Relaxed structures from a DFT study of Pb on Si's site in Si3N4 (P63/m)

They can include metastable forms and reference structures, such as a clean host or a free molecule. Learned potentials proposed many of the starting structures, and made any amorphous part.

A periodic cell (N48PbSi35, charge +1, net moment 1 μB), relaxed in DD-RSH-CAM:
84
Lattice="3.8028 -6.5866 5.8122 -7.6055 0 5.8122 -3.8028 -6.5866 -5.8122" pbc="T T T"
N -2.798 -8.754 -2.172
N -2.396 -4.592 -2.187
N -6.274 -6.437 -2.126
Si -4.007 -3.953 -2.093
N -1.176 -11.095 -1.011
Si -3.607 -9.286 -0.734
N -5.176 -8.565 -0.711
N -8.98 -6.819 -0.741
N -1.457 -6.754 -0.733
Si -6.193 -5.454 -0.705
Si -1.574 -5.021 -0.724
N -4.782 -4.446 -0.656
N -1.388 -1.954 -0.748
Pb -0.302 -10.606 0.729
N -7.597 -8.782 0.744
N -2.761 -8.802 0.731
N 0.036 -8.515 0.725
Si -6.012 -8.108 0.737
Si -8.974 -7.739 0.728
Si -1.501 -7.618 0.731
N -6.182 -6.389 0.749
N -2.392 -4.583 0.738
N -3.793 -2.196 0.699
Si -2.208 -1.512 0.72
Si -3.984 -3.911 0.76
Si -2.543 -12.087 2.244
N -3.857 -10.99 2.167
Si -3.61 -9.286 2.194
N -5.187 -8.562 2.194
N -8.973 -6.822 2.208
N -1.463 -6.756 2.194
Si -6.179 -5.44 2.19
Si 1.387 -5.393 2.168
Si -9.1 -5.097 2.214
Si -1.577 -5.024 2.196
N -7.539 -4.393 2.223
N -4.788 -4.423 2.187
N 0.011 -4.365 2.186
Si -7.365 -2.683 2.184
Si 0.209 -2.648 2.175
N -1.378 -1.957 2.179
N -1.17 -11.11 2.465
N -0.019 -8.817 3.524
N -6.225 -11.219 3.634
Si -7.809 -10.518 3.552
N -2.794 -8.76 3.627
Si 1.579 -8.124 3.6
Si -1.398 -7.747 3.619
N -6.181 -6.379 3.646
N 1.307 -6.425 3.564
N -2.423 -4.605 3.638
Si -4.001 -3.91 3.624
N -6.583 -2.159 3.631
N -3.797 -2.214 3.611
Si -2.217 -1.547 3.646
Si -5.165 -1.169 3.623
Si -6.001 -8.096 3.651
Si -9.001 -7.751 3.655
N -7.602 -8.795 3.76
Si -5.306 -11.69 5.049
N -3.741 -10.982 5.046
Si 1.261 -5.496 5.02
Si -3.567 -9.275 5.085
N -5.15 -8.547 5.093
N -1.4 -6.81 5.074
Si -6.207 -5.384 5.065
Si -1.625 -5.085 5.085
N -7.593 -4.363 5.09
N -4.818 -4.375 5.055
N -0.051 -4.404 5.09
Si -7.394 -2.644 5.08
N -5.987 -11.265 6.539
N -2.773 -8.77 6.537
Si -5.871 -7.973 6.533
Si -1.374 -7.753 6.531
N 1.4 -6.366 6.535
N -6.117 -6.298 6.52
N -2.459 -4.648 6.527
Si -4.013 -3.903 6.5
N -6.595 -2.143 6.536
N -4.817 -4.384 7.936
N -5.152 -8.546 7.977
N -1.394 -6.805 7.98
Si -1.629 -5.089 7.976

A periodic cell (N48PbSi35, charge +2), relaxed in DD-RSH-CAM:
84
Lattice="3.8028 -6.5866 5.8122 -7.6055 0 5.8122 -3.8028 -6.5866 -5.8122" pbc="T T T"
N -2.798 -8.767 -2.181
N -6.276 -6.436 -2.243
N -2.321 -4.584 -2.211
N -4.74 -4.418 -0.872
N -1.126 -11.155 -0.776
Si -6.169 -5.424 -0.823
Si -3.615 -9.27 -0.74
N -5.185 -8.556 -0.745
N -8.967 -6.796 -0.732
N -1.403 -6.804 -0.714
Si -1.537 -5.076 -0.727
N -1.322 -1.932 -0.738
N -7.597 -8.766 0.725
N -2.83 -8.767 0.721
Si -6.009 -8.092 0.707
Si -8.956 -7.723 0.74
Si -1.492 -7.703 0.745
N -6.135 -6.362 0.66
N -2.397 -4.608 0.695
Si -3.995 -3.967 0.672
N -3.818 -2.253 0.693
Si -2.23 -1.607 0.684
N -0.04 -8.748 1.053
Pb -0.399 -11.824 1.152
N -0.384 -9.48 2.047
Si -3.272 -12.521 2.146
Si -6.15 -5.459 2.142
Si 1.378 -5.412 2.13
N -4.769 -4.446 2.129
N -1.371 -1.971 2.143
Si -5.539 -11.531 2.18
N -3.908 -10.971 2.157
Si -3.615 -9.259 2.178
N -5.212 -8.585 2.177
N -8.968 -6.804 2.216
N -1.466 -6.775 2.19
Si -9.022 -5.068 2.168
Si -1.59 -5.046 2.173
N -7.477 -4.376 2.205
N -0.003 -4.383 2.151
Si -7.35 -2.671 2.187
Si 0.223 -2.676 2.167
Si 0.014 -10.335 3.642
N -2.795 -8.761 3.627
Si -6.037 -8.135 3.642
Si 1.677 -8.012 3.639
Si -1.44 -7.695 3.644
N -6.174 -6.406 3.603
N 1.328 -6.363 3.556
N -2.438 -4.605 3.613
Si -4.017 -3.929 3.599
N -3.793 -2.222 3.592
N -6.56 -2.122 3.619
Si -2.2 -1.574 3.617
N -6.272 -11.232 3.67
Si -7.876 -10.546 3.707
N -7.624 -8.821 3.748
Si -8.987 -7.772 3.654
Si -5.134 -1.173 3.672
N 0.043 -8.638 3.798
N -3.727 -10.967 5.011
Si -6.205 -5.448 5.047
Si 1.239 -5.44 5.003
Si -5.311 -11.651 5.082
Si -3.586 -9.257 5.082
N -5.19 -8.589 5.096
N -1.465 -6.772 5.092
Si -1.662 -5.053 5.079
N -7.569 -4.384 5.077
N -4.836 -4.39 5.053
N -0.087 -4.383 5.083
Si -7.347 -2.668 5.08
N -5.98 -11.219 6.548
N -2.781 -8.721 6.546
Si -1.357 -7.763 6.492
N 1.186 -6.48 6.456
N -6.194 -6.403 6.505
N -2.515 -4.63 6.525
Si -4.07 -3.879 6.528
N -6.571 -2.143 6.538
Si -5.944 -8.115 6.562
N -5.145 -8.552 8.016
N -1.162 -6.718 7.982
N -4.838 -4.388 7.987

A periodic cell (N48PbSi35, charge -1, atomic moments summing to 0.7 μB), relaxed in r2SCAN:
84
Lattice="3.8028 -6.5866 5.8122 -7.6055 0 5.8122 -3.8028 -6.5866 -5.8122" pbc="T T T"
N -2.806 -8.723 -2.184
N -6.307 -6.41 -2.152
N -2.374 -4.576 -2.208
N -1.137 -11.108 -0.824
Si -3.61 -9.239 -0.727
N -5.195 -8.531 -0.733
N -8.966 -6.76 -0.718
N -1.44 -6.764 -0.727
Si -6.16 -5.423 -0.739
Si -1.585 -5.039 -0.74
N -4.741 -4.447 -0.735
N -1.386 -1.933 -0.726
Pb -0.068 -12.451 0.718
N -7.589 -8.769 0.74
N -2.83 -8.716 0.722
N 0.015 -8.675 0.724
Si -6.007 -8.08 0.731
Si -8.944 -7.718 0.735
Si -1.407 -7.728 0.722
N -6.175 -6.358 0.732
N -2.391 -4.573 0.723
Si -3.986 -3.918 0.708
N -3.83 -2.199 0.701
Si -2.266 -1.504 0.717
Si -2.543 -11.993 2.227
Si -5.454 -11.634 2.195
N -3.886 -10.938 2.176
Si -3.608 -9.24 2.175
N -5.198 -8.535 2.191
N -8.957 -6.77 2.198
N -1.444 -6.767 2.17
Si -6.164 -5.422 2.19
Si 1.402 -5.41 2.179
Si -9.061 -4.997 2.177
Si -1.58 -5.047 2.176
N -4.768 -4.418 2.166
N 0.009 -4.37 2.182
Si 0.21 -2.659 2.175
Si -7.365 -2.631 2.191
N -1.387 -1.94 2.161
N -1.12 -11.12 2.28
N -7.484 -4.344 2.253
Si -0.212 -10.546 3.547
N -0.017 -8.803 3.552
N -2.791 -8.722 3.615
Si 1.566 -8.105 3.609
Si -8.99 -7.725 3.649
Si -1.38 -7.73 3.606
N -6.176 -6.369 3.643
N 1.275 -6.408 3.593
N -2.435 -4.599 3.622
Si -4.009 -3.897 3.623
N -3.816 -2.191 3.609
Si -2.234 -1.513 3.63
Si -5.173 -1.12 3.643
N -6.218 -11.182 3.675
Si -7.84 -10.521 3.723
N -7.614 -8.776 3.731
Si -6.016 -8.098 3.656
N -6.586 -2.12 3.655
N -3.683 -10.932 5.023
Si 1.254 -5.41 5.032
Si -5.265 -11.578 5.098
Si -3.562 -9.223 5.078
N -5.146 -8.526 5.086
N -1.427 -6.783 5.068
Si -6.206 -5.404 5.09
Si -1.64 -5.059 5.085
N -7.595 -4.368 5.096
N -4.822 -4.366 5.073
N -0.084 -4.351 5.074
Si -7.392 -2.654 5.093
N -5.92 -11.073 6.547
N -2.777 -8.726 6.541
Si -5.987 -8.081 6.54
Si -1.381 -7.711 6.534
N 1.191 -6.371 6.536
N -6.109 -6.331 6.533
N -2.472 -4.629 6.538
N -6.548 -2.183 6.543
Si -4.033 -3.895 6.551
N -5.144 -8.514 8
N -1.43 -6.771 7.995
N -4.808 -4.379 8.011
